Orthorhombic CoRh2Se2O2 from first principles

CoRh2Se2O2 was modelled from CoRh2S4 (Fd-3m) by replacing 50% of the S by Se in an ordered pattern, then replacing S by O.

Method
We optimised the atoms and lattice with plane-wave r2SCAN in our DFT code, keeping the symmetry. We then ran the hybrid HSE06 (our DFT code) on the result. For comparison we relaxed it with PBEsol (our DFT code).

Computing times, on virtual CPUs of a shared Intel Xeon server
Method | k-points | One run
r2SCAN (our DFT code) | 6×6×6 | 3.4 min on 4 CPUs
r2SCAN (VASP) | 6×6×6 | not given
PBEsol (our DFT code) | 6×6×6 | 1.8 min on 4 CPUs
r2SCAN+rVV10 (our DFT code) | 6×6×6 | 5.7 min on 1 CPU
HSE06 (our DFT code) | 6×6×6 | 7.5 min on 8 CPUs
PBEsol+DMFT (w2dynamics) | 6×6×6 | not given
One run is the wall time to compute the 14-atom cell from scratch, at fixed geometry with those k-points, plus any analysis of its bands, orbitals and charges, which differs between methods. DMFT's k-points and times are for primitive cells, which can have fewer atoms, and one run covers its bands and all the iterations of its loop.

An atom moved by 0.8 Å as the cell relaxed, so its bonds may not be those that it was built with. The properties listed below are for a state with no moment on Co. HSE06 tends to make a metal's bands too wide and its moments too large, so a GGA is often nearer to measurement. The density of states is a broadened average over interpolated bands, and can be 20% or more from the value at the Fermi level itself.

Structure
The crystal is orthorhombic (Imma). Its primitive cell in POSCAR format:
CoRh2Se2O2
1.0
-0.0294 4.3787 4.6989
4.6695 0 4.6695
4.6989 4.3787 -0.0294
Se O Co Rh
4 4 2 4
Direct
0.8321 0.9062 0.8321
0.4179 0.3438 0.4179
0.4179 0.8205 0.4179
0.8321 0.4295 0.8321
0.9435 0.3555 0.3456
0.3065 0.8945 0.9044
0.9044 0.8945 0.3065
0.3456 0.3555 0.9435
0.6348 0.8652 0.6348
0.6152 0.3848 0.6152
0.125 0.125 0.125
0.625 0.125 0.125
0.125 0.125 0.625
0.125 0.625 0.125

Stability
At 0 K, the machine-learned potential PET-OMAD-S finds no imaginary vibration at the zone centre.

Properties
Property | Method and value
Formation energy (eV/atom) | r2SCAN gives −0.492, PBEsol gives −0.415
Volume per atom (Å³) | r2SCAN gives 13.81, PBEsol gives 13.44
Density of states within 0.4 eV of E_F (states/eV per atom) | r2SCAN gives 0.44, HSE06 gives 0.23, PBEsol gives 0.68

It has no band gap in r2SCAN, and the states at the Fermi level are mainly Co d and Rh d. It has none in HSE06 either. Dynamical mean-field theory (PBEsol+DMFT in w2dynamics; U = 8.1 eV and J = 0.88 eV on Co d; U = 4.5 eV and J = 0.67 eV on Rh d; a static U of 8 eV on O p and 3 eV on Se p) describes the paramagnet at 600 K. Such results depend on U and J, and some true Mott insulators stay metals. The paramagnet is a metal whose quasiparticles are damped, so its mass enhancement is rough. It has a mass enhancement of 2.7 and unscreened d moments of up to 1.2 μB.